Relaxed structures: MgY2S3

In MgY2S3, every Mg atom was replaced by Cu or Ba. Each began in the structure of MgY2S3, and the atoms and the lattice relaxed within its symmetry.

MgY2S3 (P-3m1), relaxed in LDA (GPAW):
{"group": "P-3m1", "cell": {"a": 3.743, "c": 9.38}, "sites": [["Mg", "1a", 0, 0, 0], ["S", "1b", 0, 0, 0.5], ["S", "2d", "1/3", "2/3", 0.8475], ["Y", "2d", "1/3", "2/3", 0.339]]}

CuY2S3 (P-3m1), unstable to distortion according to a learned potential, relaxed in PBEsol (our DFT code):
{"group": "P-3m1", "cell": {"a": 3.827, "c": 8.944}, "sites": [["Cu", "1a", 0, 0, 0], ["S", "1b", 0, 0, 0.5], ["S", "2d", "1/3", "2/3", 0.8547], ["Y", "2d", "1/3", "2/3", 0.3184]]}

CuY2S3 (P-3m1), unstable to distortion according to a learned potential, relaxed in TM (VASP):
{"group": "P-3m1", "cell": {"a": 3.856, "c": 8.982}, "sites": [["Cu", "1a", 0, 0, 0], ["S", "1b", 0, 0, 0.5], ["S", "2d", "1/3", "2/3", 0.8544], ["Y", "2d", "1/3", "2/3", 0.3178]]}

BaY2S3 (P-3m1), relaxed in LDA (GPAW):
{"group": "P-3m1", "cell": {"a": 3.94, "c": 10.136}, "sites": [["Ba", "1a", 0, 0, 0], ["S", "1b", 0, 0, 0.5], ["S", "2d", "1/3", "2/3", 0.7974], ["Y", "2d", "1/3", "2/3", 0.3496]]}

BaY2S3 (P-3m1), relaxed in TM (VASP):
{"group": "P-3m1", "cell": {"a": 4.004, "c": 10.285}, "sites": [["Ba", "1a", 0, 0, 0], ["S", "1b", 0, 0, 0.5], ["S", "2d", "1/3", "2/3", 0.7978], ["Y", "2d", "1/3", "2/3", 0.3496]]}
